Relaxed structures: MgGeO3

Films of MgGeO3 with (001) faces were cut to different thicknesses. Each has the bulk's composition, and bare surfaces. The in-plane lattice was held at the bulk's, and all atoms relaxed.

The (001) surface of MgGeO3 (C2/c), 5.1 Å film, relaxed in PBE (VASP):
20
Lattice="6.6407 -0.0001 0 -0.4702 6.6241 0 0 0 17.1276" pbc="T T F"
O 5.375 4.204 6.354
O 0.867 6.546 6.909
Mg 5.568 6.025 7.241
Mg 1.404 1.912 7.424
O 3.422 1.941 7.362
Ge 4.926 2.945 7.395
O 6.09 1.612 7.731
O 3.644 5.805 7.718
Ge 1.953 5.529 7.81
O 1.104 3.909 7.935
O 4.331 3.4 9.193
Ge 3.482 1.78 9.318
O 1.791 1.504 9.41
O 5.986 5.697 9.396
Ge 0.509 4.364 9.733
Mg 4.031 5.397 9.704
O 2.013 5.369 9.765
Mg 6.508 1.284 9.887
O 4.568 0.763 10.219
O 0.06 3.105 10.774

The (001) surface of MgGeO3 (C2/c), 7.7 Å film, relaxed in PBE (VASP):
30
Lattice="6.6407 -0.0001 0 -0.4702 6.6241 0 0 0 19.6923" pbc="T T F"
O 3.271 2.21 6.614
O 5.473 4.233 6.625
O 0.774 6.601 6.604
Mg 5.48 6.09 7.247
Mg 1.449 2.026 7.297
Ge 4.731 2.836 7.303
Ge 1.934 5.698 7.447
O 6.048 1.596 7.683
O 3.539 5.963 7.9
O 1.363 4.134 8.139
O 1.91 1.271 9.15
O 4.109 3.271 9.114
O 5.944 5.692 9.282
Mg -0.025 1.079 9.846
Ge 0.523 4.499 9.755
Mg 3.926 5.32 9.846
Ge 3.347 1.868 9.938
O 4.624 0.736 10.41
O 0.03 3.023 10.543
O 1.869 5.358 10.579
O 2.924 2.68 11.553
O 4.594 4.98 11.792
O 0.531 0.549 12.01
Ge 4.444 3.361 12.246
Mg 5.054 0.301 12.445
Mg 0.815 2.616 12.396
Ge 1.391 5.948 12.39
O 3.202 0.163 13.067
O 5.426 2.267 13.088
O 0.87 4.447 13.079

The (001) surface of MgGeO3 (C2/c), 10.3 Å film, relaxed in PBE (VASP):
40
Lattice="6.6407 -0.0001 0 -0.4702 6.6241 0 0 0 22.2571" pbc="T T F"
O 1.274 0.18 6.586
O 3.291 2.193 6.673
O 5.553 4.231 6.663
Mg 1.386 2.253 7.175
Mg 5.591 6.114 7.229
Ge 4.736 2.881 7.349
Ge 2.031 6.266 7.663
O 6.092 1.707 7.756
O 3.702 6.088 7.938
O 1.527 4.501 8.152
O 2.049 1.108 9.025
O 4.098 3.281 9.146
O 5.989 5.75 9.307
Ge 0.61 4.58 9.689
Mg -0.062 1.16 9.769
Mg 4.033 5.306 9.86
Ge 3.392 1.869 9.988
O 0.222 3.068 10.429
O 4.636 0.729 10.482
O 1.911 5.39 10.721
O 2.788 2.604 11.536
O 0.534 0.641 11.775
O 4.478 4.926 11.828
Ge 1.307 6.125 12.269
Mg 0.667 2.689 12.397
Mg 5.231 0.21 12.488
Ge 4.09 3.414 12.568
O 5.351 2.244 12.95
O 0.601 4.713 13.111
O 3.121 0.262 13.232
O 3.172 3.493 14.105
O 0.997 1.906 14.319
O 5.249 6.287 14.501
Ge 2.669 1.728 14.594
Ge -0.037 5.113 14.908
Mg 5.749 1.88 15.028
Mg 3.313 5.741 15.082
O 5.787 3.763 15.594
O 1.408 5.802 15.584
O 3.896 1.19 15.671
